Monoclinic Ti4CrC5 from first principles

The starting structure is Materials Project mp-1217169.

VASP relaxed the atoms and the lattice in PBE, with PBE PAW potentials (C, Ti_pv, Cr_pv), a 520 eV cutoff, Gaussian smearing of 0.1 eV and 9×5×9 k-points along the computed cell's own vectors. The spins are collinear and spin–orbit coupling is left out, so no moment has an orbital part. An atom's moment is the part within a sphere round it, so the atoms' moments needn't add up to the cell's. In a test, such moments on V to Ni lay typically 0.2 to 0.4 μB from measured ordered moments. In a test, a search of spin orders like the one below ended with antiparallel spins for three in four known antiferromagnets, and with parallel ones for seven in eight ferromagnets.

Computing times, on virtual CPUs of a shared Intel Xeon server
Method | k-points | Work | Runs | Total CPU time
PBE (VASP) | 9×5×9 | 1 cell of 20 atoms, relaxed | 9 | 17 h
A total includes any relaxation, mostly from another method's geometry, and further runs for band edges, spin states, other properties or references, whose cells and meshes can differ.

The relaxed crystal lies within 0.1 Å of the higher symmetry R-3m. In a test of crystals so near a higher symmetry, about one in twenty had stopped over 1 meV per atom short of its minimum. The PBE formation energy is against the pure elements, each relaxed by the same method, and has no fitted corrections. In a test on known compounds, such values lay typically 0.05 eV per atom from measured enthalpies, and over 0.18 in one case of ten. It doesn't show whether the crystal is stable against other compounds.

Property | Method and value
Net spin moment of the 20-atom cell | PBE gives 0.00 μB
Formation energy | PBE gives −0.612 eV/atom
Volume | PBE gives 9.82 Å³ per atom

In PBE the state given has antiparallel spins that cancel, and no gap or one of under 0.1 eV. Its spins started with sizes of 3 μB on Cr. The cell was doubled to hold this order. The crystal was first relaxed from a start with parallel spins, and two other patterns of signs were then tried at that geometry. The lower lay 1 meV per atom of Cr below the first state, so it was relaxed in its turn and is the one given. The first had parallel spins, with a net moment of 0.62 μB for this cell. So small a difference leaves the true order open. The relaxation kept the symmetry of the atoms and their starting spins. Any distortions of under 0.02 Å were then averaged out. The crystal started in the space group R-3m and ended in C2/m. That change may belong to this one state at 0 K, and need not be seen in a sample.

The crystal is monoclinic (C2/m). Its 20-atom cell in JSON:
{"lattice_angstrom": [[-3.0408, 0.0, 0.0], [0.0, -5.2369, 0.0007], [1.5204, 0.8712, 12.3394]], "species": ["C", "C", "C", "C", "C", "C", "C", "C", "C", "C", "Ti", "Ti", "Ti", "Ti", "Ti", "Ti", "Ti", "Ti", "Cr", "Cr"], "fractional": [[0.1476, 0.0495, 0.2952], [0.3524, 0.4505, 0.7048], [0.75, 0.25, 0.5], [0.0455, 0.3498, 0.0909], [0.4545, 0.1502, 0.9091], [0.6476, 0.5495, 0.2952], [0.8524, 0.9505, 0.7048], [0.25, 0.75, 0.5], [0.5455, 0.8498, 0.0909], [0.9545, 0.6502, 0.9091], [0.9033, 0.301, 0.8066], [0.301, 0.1004, 0.6021], [0.199, 0.3996, 0.3979], [0.5967, 0.199, 0.1934], [0.4033, 0.801, 0.8066], [0.801, 0.6004, 0.6021], [0.699, 0.8996, 0.3979], [0.0967, 0.699, 0.1934], [0.0, 0.0, 0.0], [0.5, 0.5, 0.0]]}

Spin moments in μB, in the same order of atoms:
PBE: 0.00 0.00 0.00 0.02 −0.02 0.00 0.00 0.00 −0.02 0.02 −0.02 0.00 0.00 0.02 0.02 0.00 0.00 −0.02 1.06 −1.06